Relaxed structures: HgMoF6

In HgMoF6, every Hg atom was replaced by Mg, Mn, Cu or Cd. Each began in the structure of HgMoF6, and the atoms and the lattice relaxed within its symmetry.

HgMoF6 (P63/mmc), relaxed in r2SCAN (VASP):
{"group": "P6_3/mmc", "cell": {"a": 5.607, "c": 10.66}, "sites": [["F", "12k", 0.1547, 0.3095, 0.6009], ["Hg", "2c", "1/3", "2/3", 0.25], ["Mo", "2a", 0, 0, 0]]}

HgMoF6 (P63/mmc), relaxed in PBEsol (VASP):
{"group": "P6_3/mmc", "cell": {"a": 5.726, "c": 11.103}, "sites": [["F", "12k", 0.1513, 0.3026, 0.5966], ["Hg", "2c", "1/3", "2/3", 0.25], ["Mo", "2a", 0, 0, 0]]}

MgMoF6 (P63/mmc), spin-polarized, unstable to distortion according to a learned potential, relaxed in PBEsol (VASP):
{"group": "P6_3/mmc", "cell": {"a": 4.967, "c": 10.158}, "sites": [["F", "12k", 0.1691, 0.3382, 0.6244], ["Mg", "2c", "1/3", "2/3", 0.25], ["Mo", "2a", 0, 0, 0]]}

MnMoF6 (P63/mmc), spin-polarized, unstable to distortion according to a learned potential, relaxed in PBEsol (VASP):
{"group": "P6_3/mmc", "cell": {"a": 5.053, "c": 10.086}, "sites": [["F", "12k", 0.1684, 0.3367, 0.621], ["Mn", "2c", "1/3", "2/3", 0.25], ["Mo", "2a", 0, 0, 0]]}

CuMoF6 (P63/mmc), spin-polarized, unstable to distortion according to a learned potential, relaxed in r2SCAN (VASP):
{"group": "P6_3/mmc", "cell": {"a": 5.165, "c": 9.862}, "sites": [["Cu", "2c", "1/3", "2/3", 0.25], ["F", "12k", 0.1671, 0.3342, 0.6165], ["Mo", "2a", 0, 0, 0]]}

CuMoF6 (P63/mmc), spin-polarized, unstable to distortion according to a learned potential, relaxed in PBEsol (VASP):
{"group": "P6_3/mmc", "cell": {"a": 5.196, "c": 9.918}, "sites": [["Cu", "2c", "1/3", "2/3", 0.25], ["F", "12k", 0.166, 0.332, 0.6148], ["Mo", "2a", 0, 0, 0]]}

CdMoF6 (P63/mmc), unstable to distortion according to a learned potential, relaxed in PBEsol (VASP):
{"group": "P6_3/mmc", "cell": {"a": 5.429, "c": 10.523}, "sites": [["Cd", "2c", "1/3", "2/3", 0.25], ["F", "12k", 0.1595, 0.319, 0.6055], ["Mo", "2a", 0, 0, 0]]}

CdMoF6 (P63/mmc), held on the lattice of HgMoF6, relaxed in r2SCAN (VASP):
{"group": "P6_3/mmc", "cell": {"a": 5.608, "c": 10.662}, "sites": [["Cd", "2c", "1/3", "2/3", 0.25], ["F", "12k", 0.1552, 0.3104, 0.6038], ["Mo", "2a", 0, 0, 0]]}

CdMoF6 (P63/mmc), held on the lattice of HgMoF6, relaxed in PBEsol (VASP):
{"group": "P6_3/mmc", "cell": {"a": 5.716, "c": 11.115}, "sites": [["Cd", "2c", "1/3", "2/3", 0.25], ["F", "12k", 0.1519, 0.3037, 0.5985], ["Mo", "2a", 0, 0, 0]]}
